Relaxed structures: HfTiNi2Cu2Ga2

One point defect at a time was put into HfTiNi2Cu2Ga2: Ti vacancy; Ga-on-Ti antisite; Hf vacancy. The perfect cell has 32 atoms. Its lattice was held, and the atoms relaxed.

HfTiNi2Cu2Ga2 (P-4m2), relaxed in r2SCAN:
{"group": "P-4m2", "cell": {"a": 4.219, "c": 6.028}, "sites": [["Cu", "2g", 0, 0.5, 0.7347], ["Ga", "1b", 0.5, 0.5, 0], ["Ga", "1d", 0, 0, 0.5], ["Hf", "1a", 0, 0, 0], ["Ni", "2g", 0, 0.5, 0.2629], ["Ti", "1c", 0.5, 0.5, 0.5]]}

HfTiNi2Cu2Ga2 (P-4m2), relaxed in PBEsol:
{"group": "P-4m2", "cell": {"a": 4.202, "c": 6.005}, "sites": [["Cu", "2g", 0, 0.5, 0.7349], ["Ga", "1b", 0.5, 0.5, 0], ["Ga", "1d", 0, 0, 0.5], ["Hf", "1a", 0, 0, 0], ["Ni", "2g", 0, 0.5, 0.2628], ["Ti", "1c", 0.5, 0.5, 0.5]]}

A neutral Ti vacancy in HfTiNi2Cu2Ga2 (P-4m2), 32-atom cell, relaxed in r2SCAN:
{"group": "I-4m2", "cell": {"a": 8.439, "c": 12.056}, "sites": [["Cu", "8i", 0, 0.238, 0.6297], ["Cu", "8i", 0, 0.3463, 0.17], ["Ga", "2a", 0, 0, 0], ["Ga", "2b", 0, 0, 0.5], ["Ga", "4f", 0, 0.5, 0.5093], ["Ga", "8h", 0.2461, 0.2539, 0.75], ["Hf", "8g", 0.2384, 0.2384, 0], ["Ni", "8i", 0, 0.2388, 0.3736], ["Ni", "8i", 0, 0.2514, 0.8684], ["Ti", "2d", 0, 0.5, 0.75], ["Ti", "4e", 0, 0, 0.2335]]}

A neutral Ti vacancy in HfTiNi2Cu2Ga2 (P-4m2), 32-atom cell, relaxed in PBEsol:
{"group": "I-4m2", "cell": {"a": 8.404, "c": 12.01}, "sites": [["Cu", "8i", 0, 0.2378, 0.6297], ["Cu", "8i", 0, 0.3452, 0.1692], ["Ga", "2a", 0, 0, 0], ["Ga", "2b", 0, 0, 0.5], ["Ga", "4f", 0, 0.5, 0.5096], ["Ga", "8h", 0.2462, 0.2538, 0.75], ["Hf", "8g", 0.2383, 0.2383, 0], ["Ni", "8i", 0, 0.2385, 0.3736], ["Ni", "8i", 0, 0.2521, 0.8682], ["Ti", "2d", 0, 0.5, 0.75], ["Ti", "4e", 0, 0, 0.2331]]}

A neutral Ga-on-Ti antisite in HfTiNi2Cu2Ga2 (P-4m2), 32-atom cell, relaxed in r2SCAN:
{"group": "I-4m2", "cell": {"a": 8.439, "c": 12.056}, "sites": [["Cu", "8i", 0, 0.2455, 0.6311], ["Cu", "8i", 0, 0.2627, 0.1373], ["Ga", "2a", 0, 0, 0], ["Ga", "2b", 0, 0, 0.5], ["Ga", "2c", 0, 0.5, 0.25], ["Ga", "4f", 0, 0.5, 0.5062], ["Ga", "8h", 0.2457, 0.2543, 0.75], ["Hf", "8g", 0.2477, 0.2477, 0], ["Ni", "8i", 0, 0.2487, 0.868], ["Ni", "8i", 0, 0.2495, 0.3695], ["Ti", "2d", 0, 0.5, 0.75], ["Ti", "4e", 0, 0, 0.2468]]}

A neutral Ga-on-Ti antisite in HfTiNi2Cu2Ga2 (P-4m2), 32-atom cell, relaxed in PBEsol:
{"group": "I-4m2", "cell": {"a": 8.404, "c": 12.01}, "sites": [["Cu", "8i", 0, 0.2455, 0.631], ["Cu", "8i", 0, 0.2622, 0.137], ["Ga", "2a", 0, 0, 0], ["Ga", "2b", 0, 0, 0.5], ["Ga", "2c", 0, 0.5, 0.25], ["Ga", "4f", 0, 0.5, 0.5065], ["Ga", "8h", 0.2456, 0.2544, 0.75], ["Hf", "8g", 0.2478, 0.2478, 0], ["Ni", "8i", 0, 0.2486, 0.8681], ["Ni", "8i", 0, 0.2493, 0.3695], ["Ti", "2d", 0, 0.5, 0.75], ["Ti", "4e", 0, 0, 0.2468]]}

A neutral Hf vacancy in HfTiNi2Cu2Ga2 (P-4m2), 32-atom cell, relaxed in r2SCAN:
{"group": "I-4m2", "cell": {"a": 8.439, "c": 12.056}, "sites": [["Cu", "8i", 0, 0.1573, 0.4235], ["Cu", "8i", 0, 0.2553, 0.8635], ["Ga", "2c", 0, 0.5, 0.25], ["Ga", "2d", 0, 0.5, 0.75], ["Ga", "4e", 0, 0, 0.2488], ["Ga", "8g", 0.2436, 0.2436, 0], ["Hf", "2a", 0, 0, 0], ["Hf", "4f", 0, 0.5, 0.0124], ["Ni", "8i", 0, 0.2482, 0.1321], ["Ni", "8i", 0, 0.2556, 0.6312], ["Ti", "8h", 0.2355, 0.2645, 0.25]]}

A neutral Hf vacancy in HfTiNi2Cu2Ga2 (P-4m2), 32-atom cell, relaxed in PBEsol:
{"group": "I-4m2", "cell": {"a": 8.404, "c": 12.01}, "sites": [["Cu", "8i", 0, 0.1587, 0.9229], ["Cu", "8i", 0, 0.2554, 0.3636], ["Ga", "2c", 0, 0.5, 0.25], ["Ga", "2d", 0, 0.5, 0.75], ["Ga", "4e", 0, 0, 0.251], ["Ga", "8g", 0.2436, 0.2436, 0.5], ["Hf", "2b", 0, 0, 0.5], ["Hf", "4f", 0, 0.5, 0.5124], ["Ni", "8i", 0, 0.2474, 0.6316], ["Ni", "8i", 0, 0.2559, 0.1313], ["Ti", "8h", 0.2354, 0.2646, 0.75]]}
